Relaxed structures: SnS2

A uniaxial stress strained SnS2 along [001]. Positive strain is tensile. The atoms and the rest of the lattice relaxed, so that the only stress is the imposed one.

SnS2 (Fd-3m), -1.2% uniaxial strain along [001], relaxed in HSE06 (our DFT code):
{"group": "I4_1/amd", "origin": 2, "cell": {"a": 7.4, "c": 10.299}, "sites": [["S", "16h", 0, 0.0089, 0.2521], ["Sn", "8d", 0, 0, 0.5]]}

SnS2 (Fd-3m), -1.2% uniaxial strain along [001], relaxed in PBEsol (our DFT code):
{"group": "I4_1/amd", "origin": 2, "cell": {"a": 7.353, "c": 10.235}, "sites": [["S", "16h", 0, 0.0046, 0.2497], ["Sn", "8d", 0, 0, 0.5]]}

SnS2 (Fd-3m), -1.2% uniaxial strain along [001], relaxed in r2SCAN (our DFT code):
{"group": "I4_1/amd", "origin": 2, "cell": {"a": 7.406, "c": 10.311}, "sites": [["S", "16h", 0, 0.0072, 0.7512], ["Sn", "8c", 0, 0, 0]]}

SnS2 (Fd-3m), -1.2% uniaxial strain along [001], relaxed in LDA (CP2K):
{"group": "I4_1/amd", "origin": 2, "cell": {"a": 7.263, "c": 10.109}, "sites": [["S", "16h", 0, 0.0026, 0.7487], ["Sn", "8c", 0, 0, 0]]}

SnS2 (Fd-3m), -2.4% uniaxial strain along [001], relaxed in HSE06 (our DFT code):
{"group": "I4_1/amd", "origin": 2, "cell": {"a": 7.43, "c": 10.174}, "sites": [["S", "16h", 0, 0.0102, 0.7502], ["Sn", "8c", 0, 0, 0]]}

SnS2 (Fd-3m), -2.4% uniaxial strain along [001], relaxed in PBEsol (our DFT code):
{"group": "I4_1/amd", "origin": 2, "cell": {"a": 7.382, "c": 10.111}, "sites": [["S", "16h", 0, 0.006, 0.7477], ["Sn", "8c", 0, 0, 0]]}

SnS2 (Fd-3m), -2.4% uniaxial strain along [001], relaxed in r2SCAN (our DFT code):
{"group": "I4_1/amd", "origin": 2, "cell": {"a": 7.437, "c": 10.185}, "sites": [["S", "16h", 0, 0.0085, 0.7493], ["Sn", "8c", 0, 0, 0]]}

SnS2 (Fd-3m), -2.4% uniaxial strain along [001], relaxed in LDA (CP2K):
{"group": "I4_1/amd", "origin": 2, "cell": {"a": 7.292, "c": 9.986}, "sites": [["S", "16h", 0, 0.0041, 0.7467], ["Sn", "8c", 0, 0, 0]]}

SnS2 (Fd-3m), -3.6% uniaxial strain along [001], relaxed in HSE06 (our DFT code):
{"group": "I4_1/amd", "origin": 2, "cell": {"a": 7.462, "c": 10.049}, "sites": [["S", "16h", 0, 0.0115, 0.2482], ["Sn", "8d", 0, 0, 0.5]]}

SnS2 (Fd-3m), -3.6% uniaxial strain along [001], relaxed in PBEsol (our DFT code):
{"group": "I4_1/amd", "origin": 2, "cell": {"a": 7.414, "c": 9.986}, "sites": [["S", "16h", 0, 0.0076, 0.7455], ["Sn", "8c", 0, 0, 0]]}

SnS2 (Fd-3m), -3.6% uniaxial strain along [001], relaxed in r2SCAN (our DFT code):
{"group": "I4_1/amd", "origin": 2, "cell": {"a": 7.469, "c": 10.06}, "sites": [["S", "16h", 0, 0.01, 0.7474], ["Sn", "8c", 0, 0, 0]]}

SnS2 (Fd-3m), -3.6% uniaxial strain along [001], relaxed in LDA (CP2K):
{"group": "I4_1/amd", "origin": 2, "cell": {"a": 7.324, "c": 9.864}, "sites": [["S", "16h", 0, 0.0057, 0.7445], ["Sn", "8c", 0, 0, 0]]}

SnS2 (Fd-3m), -3.6% uniaxial strain along [001], other dimensions held, relaxed in HSE06 (our DFT code):
{"group": "I4_1/amd", "origin": 2, "cell": {"a": 7.371, "c": 10.049}, "sites": [["S", "16h", 0, 0.0082, 0.7483], ["Sn", "8c", 0, 0, 0]]}

SnS2 (Fd-3m), -3.6% uniaxial strain along [001], other dimensions held, relaxed in PBEsol (our DFT code):
{"group": "I4_1/amd", "origin": 2, "cell": {"a": 7.325, "c": 9.986}, "sites": [["S", "16h", 0, 0.0041, 0.7456], ["Sn", "8c", 0, 0, 0]]}

SnS2 (Fd-3m), -3.6% uniaxial strain along [001], other dimensions held, relaxed in r2SCAN (our DFT code):
{"group": "I4_1/amd", "origin": 2, "cell": {"a": 7.379, "c": 10.06}, "sites": [["S", "16h", 0, 0.0067, 0.7474], ["Sn", "8c", 0, 0, 0]]}

SnS2 (Fd-3m), -3.6% uniaxial strain along [001], other dimensions held, relaxed in LDA (CP2K):
{"group": "I4_1/amd", "origin": 2, "cell": {"a": 7.235, "c": 9.864}, "sites": [["S", "16h", 0, 0.0023, 0.7447], ["Sn", "8c", 0, 0, 0]]}
